Computed properties of MgCdHf2Ti2O10 (Cm)

This crystal was derived from MgTi2O5 (Cmcm) by replacing 50% of the Ti by Hf in an ordered pattern, then replacing 50% of the Mg by Cd in an ordered pattern.

Method
r2SCAN: meta-GGA DFT (VASP), gave the structure
HSE06: hybrid DFT (VASP), at the r2SCAN geometry

Computing times, on virtual CPUs of a shared Intel Xeon server
Method | k-points | One run
r2SCAN (VASP) | 7×7×3 | 3.1 min on 8 CPUs
TASK (VASP) | 7×7×3 | 23 min on 4 CPUs
DD-RSH-CAM (VASP) | 4×4×2 | 30 min on 16 CPUs
HSE06 (VASP) | 4×4×2 | 24 min on 16 CPUs
HSE06+BSE (VASP) | 6×6×2 | 19 min on 16 CPUs
One run is the wall time to compute the 16-atom cell from scratch, at fixed geometry with those k-points, plus any analysis of its bands, orbitals and charges, which differs between methods. One run of DD-RSH-CAM (VASP) leaves out the run for its permittivity. The time of a method with +BSE in its name includes its semilocal bands and screening, but not the run whose gap it borrows.

Optical values are for the mean permittivity over polarisations, from direct transitions, broadened by 0.1 eV or more, and lack excitons, local fields and phonons. They have a k-mesh of their own (10×10×4), which can leave them a few per cent off. For HSE06 they come from the transitions of r2SCAN, all moved by the difference between the direct gaps, which can jump by a few tenths of an eV where that gap changes its k-point or its bands. The onset of absorption is not the band gap. In tests on known crystals, it was typically 23% too low in PBEsol and 8% too low in r2SCAN, but 9% too high with the hybrid HSE06.

Structure
The crystal is monoclinic (Cm). Its primitive cell in extended XYZ format, in Å:
16
Lattice="-5.4368 -0.0339 0.018 4.0483 3.6293 -0.018 0.0343 0.0133 -10.4725" pbc="T T T"
O 2.201 2.916 -2.666
O -3.308 0.788 -7.888
O -4.929 0.162 -0.989
O 3.708 3.498 -9.219
O 3.504 3.419 -6.453
O -5.092 0.099 -4.159
O -2.503 1.099 -0.454
O 1.121 2.499 -9.73
O 1.109 2.494 -5.946
O -2.474 1.11 -4.702
Cd -3.643 0.659 -2.64
Mg 2.252 2.935 -7.917
Hf -4.167 0.456 -6.016
Hf 2.759 3.131 -0.639
Ti 2.771 3.136 -4.672
Ti -4.143 0.466 -9.689

Properties
Property | r2SCAN | HSE06
Band gap (eV) | 3.54 | 4.78
Formation energy (eV/atom) | −3.241 | n/a
Volume per atom (Å³) | 12.82 | n/a
Onset of strong absorption (10 per μm), in eV | 3.89 | 5.07

In r2SCAN the gap is indirect; the valence edge is mainly O p; the conduction edge is mainly Ti d. The hybrid DD-RSH-CAM in the program VASP disagrees on the band gap, giving 6.28 eV. mBJ in the program VASP has no result, as it failed a test of convergence. Excitons were added by the Bethe-Salpeter equation (HSE06+BSE, in VASP), on PBEsol bands moved rigidly to the gap of HSE06. In tests, such excitons' binding energies lay up to 35% above those of published calculations. The ions are held still. In a polar crystal their screening weakens the real binding, at times severalfold if it is well under 1 eV. The equation's k-mesh and limited bands can put its refractive index 5% off, or 10% near the absorption edge. HSE06's gap is often 1 to 3 eV too narrow in a wide-gap crystal, and about 1 eV in a thin film, which puts the excitons too low by as much, and an index up to 15% too high. In HSE06+BSE, the lowest direct exciton's binding energy is 0.94 eV, the lowest bright exciton's energy is 3.93 eV, the onset of strong absorption is 3.95 eV and the mean refractive index at 589 nm is 2.17. The binding energy counts from the smallest direct gap, and that exciton is dark or weak.

Stability
At 0 K, the machine-learned potential MACE-MPA-0 finds no imaginary vibration in a supercell of 64 atoms. Its r2SCAN energy of mixing from MgHfTiO5 and CdHfTiO5 in the Cmc21 structure is +4 meV/atom.